Relaxed structures: BaSrGe3

Films of BaSrGe3 with (001) faces were cut to different thicknesses. Each has the bulk's composition, and bare surfaces. Indices refer to the conventional cell of the ordered crystal (Cmcm). The in-plane lattice was held at the bulk's, and all atoms relaxed.

The (001) surface of BaSrGe3 (Cmcm), 4.2 Å film, relaxed in r2SCAN:
10
Lattice="13.9503 0.0095 0 -0.8733 4.8488 0 0 0 15.0992" pbc="T T F"
Ba 1.863 0.336 6.287
Ge 12.922 2.327 6.439
Sr 7.655 3.882 6.537
Ge 10.532 1.897 6.648
Ge 4.188 3.257 6.704
Ge 8.889 1.601 8.395
Ge 2.545 2.961 8.452
Sr 5.422 0.977 8.562
Ge 0.155 2.531 8.661
Ba 11.214 4.523 8.812

The (001) surface of BaSrGe3 (Cmcm), 4.2 Å film, relaxed in PBEsol:
10
Lattice="13.696 -0.0001 0 -0.8607 4.7786 0 0 0 15.0992" pbc="T T F"
Ba 1.862 0.335 6.307
Ge 12.726 2.292 6.427
Sr 7.496 3.817 6.517
Ge 10.321 1.859 6.63
Ge 4.131 3.211 6.692
Ge 8.705 1.568 8.407
Ge 2.514 2.92 8.469
Sr 5.339 0.962 8.582
Ge 0.11 2.487 8.672
Ba 10.973 4.443 8.793

The (001) surface of BaSrGe3 (Cmcm), 6.3 Å film, relaxed in r2SCAN:
15
Lattice="13.9503 0.0095 0 -0.8733 4.8488 0 0 0 17.1984" pbc="T T F"
Ba 1.925 0.347 6.176
Ge 10.385 1.87 6.406
Ge 12.913 2.326 6.363
Ge 3.966 3.217 6.536
Sr 7.805 3.909 6.451
Sr 5.358 0.965 8.599
Ge 9.079 1.635 8.599
Ge 0.106 2.522 8.599
Ge 2.657 2.982 8.599
Ba 11.205 4.521 8.599
Ge 3.966 3.217 10.662
Sr 7.805 3.909 10.747
Ge 10.385 1.87 10.793
Ge 12.913 2.326 10.835
Ba 1.925 0.347 11.022

The (001) surface of BaSrGe3 (Cmcm), 6.3 Å film, relaxed in PBEsol:
15
Lattice="13.696 -0.0001 0 -0.8607 4.7786 0 0 0 17.1984" pbc="T T F"
Ba 1.912 0.344 6.245
Ge 10.164 1.831 6.407
Ge 12.682 2.284 6.361
Sr 7.586 3.833 6.475
Ge 3.979 3.183 6.567
Sr 5.306 0.956 8.599
Ge 8.869 1.597 8.599
Ge 0.099 2.485 8.599
Ge 2.613 2.937 8.599
Ba 10.967 4.442 8.599
Ge 3.979 3.183 10.631
Sr 7.586 3.833 10.724
Ge 10.164 1.831 10.792
Ge 12.682 2.284 10.838
Ba 1.912 0.344 10.954

The (001) surface of BaSrGe3 (Cmcm), 8.4 Å film, relaxed in r2SCAN:
20
Lattice="13.9503 0.0095 0 -0.8733 4.8488 0 0 0 19.2977" pbc="T T F"
Ba 1.984 0.357 6.229
Ge 12.873 2.318 6.304
Ge 10.431 1.879 6.379
Sr 7.871 3.921 6.442
Ge 4.065 3.235 6.507
Ge 9.057 1.631 8.547
Ge 0.16 2.532 8.509
Ba 11.207 4.522 8.536
Sr 5.423 0.977 8.554
Ge 2.758 3 8.555
Ge 10.319 1.859 10.743
Sr 7.654 3.882 10.743
Ba 1.87 0.337 10.762
Ge 12.917 2.326 10.789
Ge 4.02 3.227 10.751
Ge 9.012 1.623 12.791
Sr 5.206 0.938 12.856
Ge 2.646 2.98 12.918
Ge 0.204 2.54 12.993
Ba 11.093 4.501 13.068

The (001) surface of BaSrGe3 (Cmcm), 8.4 Å film, relaxed in PBEsol:
20
Lattice="13.696 -0.0001 0 -0.8607 4.7786 0 0 0 19.2977" pbc="T T F"
Ba 1.962 0.353 6.297
Ge 12.624 2.274 6.313
Ge 10.179 1.833 6.372
Sr 7.591 3.834 6.442
Ge 4.031 3.193 6.539
Ge 8.834 1.591 8.522
Ge 0.152 2.494 8.515
Ba 10.975 4.443 8.542
Sr 5.356 0.965 8.596
Ge 2.717 2.956 8.592
Ge 10.118 1.822 10.706
Sr 7.479 3.814 10.701
Ba 1.861 0.335 10.756
Ge 12.683 2.284 10.782
Ge 4.001 3.188 10.776
Ge 8.804 1.586 12.758
Sr 5.244 0.945 12.856
Ge 2.656 2.945 12.925
Ge 0.212 2.505 12.985
Ba 10.873 4.425 13.001
